Relaxed structures: TlInP2S7

In TlInP2S7, one P atom in 6 was replaced by Si, Ge or As. All runs used one cell of 33 atoms, in which the atoms and the lattice relaxed.

Ge substituting for P in TlInP2S7 (C2), 1 in 6, spin-polarized, relaxed in PBE:
33
Lattice="7.727 0.0705 6.4693 0.0331 -10.1033 -0.1452 5.7645 -5.1664 -6.9939" pbc="T T T"
S 6.88 -8.286 -5.485
Tl 4.956 -5.826 -3.765
S 10.711 -5.14 -2.363
S 6.337 -10.259 -2.162
S 1.819 -5.312 -2.06
S 7.841 -13.209 -2.031
S 3.368 -8.206 -1.803
S 11.839 -12.045 -1.621
S 7.318 -6.833 -1.418
Ge 11.765 -6.616 -1.07
S 2.942 -1.796 -1.122
P 7.318 -11.566 -0.945
P 2.786 -6.546 -0.759
S 9.061 -10.37 -0.464
In 9.025 -4.944 -0.361
In 4.57 -9.949 -0.218
S 4.484 -5.308 -0.249
P 10.75 -11.628 0.043
S 0.126 -0.19 -0.02
P 6.214 -6.51 0.249
P 1.755 -1.454 0.5
S 6.226 -11.883 0.744
S 10.502 -6.845 0.725
S 1.638 -6.83 0.892
S 11.775 -10.353 1.257
S 10.111 -3.133 1.289
S 5.672 -8.147 1.355
S 7.15 -5.214 1.507
S 2.772 -0.284 1.846
Tl 8.475 -10.92 2.987
Tl 3.921 -5.758 3.161
S 6.598 -3.181 4.689
In 7.759 -4.804 6.306

As substituting for P in TlInP2S7 (C2), 1 in 6, relaxed in PBE:
33
Lattice="7.7992 -0.0344 6.5799 0.0375 -10.1991 0.0091 5.676 -5.1142 -6.8649" pbc="T T T"
S 6.813 -8.249 -5.312
Tl 9.605 -11.03 -3.56
Tl 5.078 -5.91 -3.46
S 10.678 -5.302 -2.129
S 6.328 -10.418 -1.962
S 1.826 -5.369 -1.909
S 7.849 -13.341 -1.763
S 3.379 -8.265 -1.659
S 11.864 -12.058 -1.332
S 7.339 -6.9 -1.228
S 2.897 -1.799 -1.141
As 11.735 -6.642 -0.796
P 7.292 -11.687 -0.691
P 2.784 -6.61 -0.605
S 9.029 -10.48 -0.192
In 8.961 -4.932 -0.189
In 4.553 -10.033 -0.07
S 4.49 -5.38 -0.081
S 0.099 -0.209 0.045
P 10.743 -11.708 0.321
P 6.219 -6.587 0.43
P 1.769 -1.485 0.513
S 6.177 -11.984 0.976
S 1.637 -6.903 1.043
S 10.505 -6.88 0.967
S 10.152 -13.341 1.408
S 5.662 -8.233 1.518
S 11.724 -10.44 1.579
S 7.168 -5.304 1.698
S 2.755 -0.266 1.816
Tl 8.491 -11.041 3.19
S 6.672 -3.275 4.912
In 7.833 -4.991 6.541
